Crystal record: LaHgHfP3 (P21/m)

This crystal was modelled from LaZnHfAs3 (P21/m) by replacing Zn by Hg, then replacing As by P.

r2SCAN: meta-GGA DFT (our DFT code), gave the structure
PBEsol: plane-wave DFT (our DFT code), relaxed for itself
MACE-MPA-0: machine-learned potential, relaxed for itself

Computing times, on virtual CPUs of a shared AMD EPYC server
Method | k-points | One run
r2SCAN (our DFT code) | 5×9×4 | 1.7 min on 1 CPU
PBEsol (our DFT code) | 5×9×4 | 71 s on 1 CPU
r2SCAN-L (VASP) | 5×9×4 | not given
r2SCAN+D3(BJ) (our DFT code) | 5×9×4 | 69 s on 1 CPU
HSE06 (our DFT code) | 5×9×4 | 57 s on 8 CPUs
MACE-MPA-0 | n/a | under 1 s on 1 CPU
One run is the wall time to compute the 12-atom cell from scratch, at fixed geometry with those k-points, plus any analysis of its bands, orbitals and charges, which differs between methods.

The formation energy's elemental references include orthorhombic P. The density of states is a broadened average over interpolated bands, and can be 20% or more from the value at the Fermi level itself.

{"space_group": "P21/m (No. 11)", "abc_angstrom": [7.727, 3.826, 9.196], "angles": [90, 104.56, 90], "sites": [["Hg", "2e", 0.1331, 0.75, 0.5751], ["P", "2e", 0.9035, 0.25, 0.1436], ["P", "2e", 0.4406, 0.25, 0.1416], ["P", "2e", 0.4131, 0.25, 0.5205], ["La", "2e", 0.2133, 0.75, 0.2408], ["Hf", "2e", 0.3317, 0.25, 0.8613]]}

At 0 K, r2SCAN finds it unstable, with imaginary vibration at the zone centre (down to 120i cm⁻¹).

Formation energy (eV/atom): r2SCAN gives −0.960, PBEsol gives −0.883, MACE-MPA-0 gives −0.840
Volume per atom (Å³): r2SCAN gives 21.93, PBEsol gives 20.61, MACE-MPA-0 gives 21.62
Bulk modulus (GPa): PBEsol gives 77, MACE-MPA-0 gives 66
Density of states within 0.4 eV of E_F (states/eV per atom): r2SCAN gives 0.18, PBEsol gives 0.25
Highest phonon at Γ (cm⁻¹): r2SCAN gives 359, PBEsol gives 351, MACE-MPA-0 gives 315

It has no band gap in r2SCAN. It has none in HSE06 either.